Relaxed structures: NbS3

Sheets with different numbers of (001) layers were taken from layered NbS3, stacked as in the bulk. Each sheet stands free in vacuum, and its atoms and in-plane lattice relaxed.

A sheet of NbS3 (P-1), 1 layer, relaxed in HSE06+D3 (VASP):
16
Lattice="6.6789 0.0016 0 -0.0012 4.9586 0 0 0 19.2862" pbc="T T F"
S 5.799 1.687 6.551
S 5.799 4.654 6.551
S 2.515 1.686 6.814
S 2.514 4.653 6.814
Nb 0.645 0.69 8.234
Nb 4.341 0.691 8.311
S 0.76 3.169 9.072
S 4.232 3.17 9.25
S 2.441 0.69 10.036
S 5.913 0.691 10.214
Nb 2.332 3.17 10.975
Nb 6.028 3.17 11.053
S 4.158 2.175 12.473
S 4.157 4.166 12.473
S 0.873 2.174 12.735
S 0.873 4.165 12.735

A sheet of NbS3 (P-1), 1 layer, relaxed in rev-vdW-DF2 (Quantum ESPRESSO):
16
Lattice="6.7306 0.0016 0 -0.0012 4.9883 0 0 0 19.2862" pbc="T T F"
S 5.845 1.714 6.531
S 5.845 4.665 6.531
S 2.534 1.712 6.777
S 2.533 4.665 6.777
Nb 0.66 0.694 8.226
Nb 4.364 0.695 8.303
S 0.77 3.188 9.065
S 4.261 3.189 9.237
S 2.463 0.695 10.049
S 5.955 0.695 10.222
Nb 2.36 3.189 10.983
Nb 6.064 3.189 11.06
S 4.19 2.172 12.509
S 4.19 4.206 12.509
S 0.879 2.169 12.755
S 0.879 4.207 12.755

A sheet of NbS3 (P-1), 1 layer, relaxed in r2SCAN+D3(BJ) (VASP):
16
Lattice="6.7254 0.0016 0 -0.0012 4.991 0 0 0 19.2862" pbc="T T F"
S 5.842 1.697 6.535
S 5.841 4.685 6.535
S 2.532 1.696 6.785
S 2.531 4.685 6.785
Nb 0.655 0.694 8.23
Nb 4.366 0.695 8.305
S 0.769 3.19 9.068
S 4.258 3.191 9.24
S 2.461 0.695 10.046
S 5.95 0.696 10.218
Nb 2.353 3.19 10.981
Nb 6.065 3.191 11.056
S 4.188 2.19 12.502
S 4.187 4.192 12.502
S 0.877 2.188 12.751
S 0.877 4.192 12.751

A sheet of NbS3 (P-1), 2 layers, relaxed in HSE06+D3 (VASP):
32
Lattice="6.6829 0.0011 0 -0.0016 4.9535 0 0 0 28.3543" pbc="T T F"
S 5.809 1.688 6.47
S 5.807 4.651 6.467
S 2.523 1.686 6.732
S 2.522 4.649 6.732
Nb 0.651 0.69 8.151
Nb 4.35 0.692 8.229
S 0.765 3.167 8.989
S 4.242 3.168 9.167
S 2.449 0.69 9.951
S 5.923 0.692 10.131
Nb 2.341 3.167 10.888
Nb 6.038 3.17 10.97
S 4.167 2.176 12.39
S 4.163 4.167 12.38
S 0.886 4.186 12.622
S 0.884 2.197 12.667
S 5.787 0.561 15.687
S 5.784 3.525 15.732
S 2.505 0.581 15.964
S 2.507 3.544 15.974
Nb 0.632 4.541 17.384
Nb 4.329 4.544 17.467
S 0.749 2.065 18.223
S 4.223 2.067 18.403
S 2.428 4.543 19.187
S 5.905 4.544 19.365
Nb 2.321 2.066 20.125
Nb 6.02 2.067 20.204
S 4.149 1.071 21.623
S 4.148 3.062 21.622
S 0.862 1.069 21.885
S 0.863 3.06 21.887

A sheet of NbS3 (P-1), 2 layers, relaxed in rev-vdW-DF2 (Quantum ESPRESSO):
32
Lattice="6.7415 0.0008 0 -0.0018 4.9833 0 0 0 28.3543" pbc="T T F"
S 5.855 1.706 6.507
S 5.852 4.651 6.507
S 2.538 1.703 6.754
S 2.536 4.652 6.754
Nb 0.66 0.685 8.201
Nb 4.371 0.687 8.278
S 0.768 3.177 9.04
S 4.27 3.179 9.213
S 2.467 0.686 10.02
S 5.964 0.689 10.197
Nb 2.365 3.177 10.953
Nb 6.074 3.181 11.038
S 4.196 2.168 12.492
S 4.19 4.203 12.474
S 0.889 4.238 12.684
S 0.885 2.2 12.765
S 5.845 0.573 15.59
S 5.839 3.519 15.67
S 2.534 0.606 15.862
S 2.538 3.554 15.88
Nb 0.654 4.576 17.317
Nb 4.363 4.58 17.401
S 0.766 2.084 18.158
S 4.263 2.087 18.334
S 2.459 4.578 19.141
S 5.96 4.58 19.314
Nb 2.359 2.086 20.076
Nb 6.07 2.088 20.154
S 4.192 1.071 21.601
S 4.192 3.105 21.6
S 0.875 1.068 21.847
S 0.877 3.106 21.847

A sheet of NbS3 (P-1), 2 layers, relaxed in r2SCAN+D3(BJ) (VASP):
32
Lattice="6.7315 0.0006 0 -0.0019 4.9841 0 0 0 28.3543" pbc="T T F"
S 5.849 1.693 6.521
S 5.847 4.674 6.523
S 2.536 1.693 6.772
S 2.534 4.675 6.771
Nb 0.656 0.691 8.216
Nb 4.372 0.693 8.291
S 0.769 3.183 9.055
S 4.266 3.185 9.226
S 2.466 0.692 10.03
S 5.957 0.695 10.205
Nb 2.359 3.184 10.962
Nb 6.072 3.188 11.044
S 4.193 2.19 12.494
S 4.187 4.19 12.478
S 0.889 4.221 12.694
S 0.885 2.221 12.763
S 5.835 0.553 15.591
S 5.829 3.537 15.66
S 2.527 0.584 15.86
S 2.531 3.568 15.876
Nb 0.646 4.57 17.31
Nb 4.359 4.574 17.392
S 0.763 2.079 18.15
S 4.254 2.082 18.324
S 2.452 4.573 19.129
S 5.949 4.575 19.299
Nb 2.348 2.081 20.063
Nb 6.064 2.083 20.138
S 4.184 1.081 21.582
S 4.184 3.083 21.583
S 0.871 1.081 21.834
S 0.872 3.084 21.832
